Pb3ZnTe4 (R-3m)

This crystal was derived from Pb3ZnSe4 (R-3m; itself made from Pb3CdSe4 by substitution) by replacing Se by Te.

Structure relaxed by PBEsol in the program VASP. Relaxed separately: the machine-learned potential PET-MAD-S 1.6.

Computing times, on virtual CPUs of a shared server
Method | k-points | One run
PBEsol (VASP) | 6×6×6 | 2.4 min on 2 CPUs
PET-MAD-S 1.6 | n/a | under 1 s on 1 CPU
One run is the wall time to compute the 8-atom cell from scratch, at fixed geometry with those k-points, plus any analysis of its bands, orbitals and charges, which differs between methods.

A machine-learned potential finds that this structure, once disturbed, distorts and gains at least 32 meV per atom.

The crystal is trigonal (R-3m). Its primitive cell in extended XYZ format, in Å:
8
Lattice="-2.1998 3.8102 0 2.1998 3.8102 0 -2.1998 -1.2701 -14.5442" pbc="T T T"
Zn 0 0 0
Te -2.2 3.81 -5.347
Te 0 5.08 -1.458
Te -2.2 1.27 -13.086
Te 0 2.54 -9.198
Pb -2.2 3.81 -11.121
Pb -2.2 1.27 -7.272
Pb 0 2.54 -3.424

Zn has 6 Te at 2.93 Å.

At 0 K, PET-MAD-S 1.6 finds it unstable, with imaginary vibration at the zone centre (down to 37i cm⁻¹).

Property | Method and value
Formation energy (eV/atom) | PBEsol gives −0.290, PET-MAD-S 1.6 gives −0.429
Volume per atom (Å³) | PBEsol gives 30.48, PET-MAD-S 1.6 gives 31.90

It has no band gap in PBEsol. mBJ in the program VASP has no result, as it failed a test of convergence.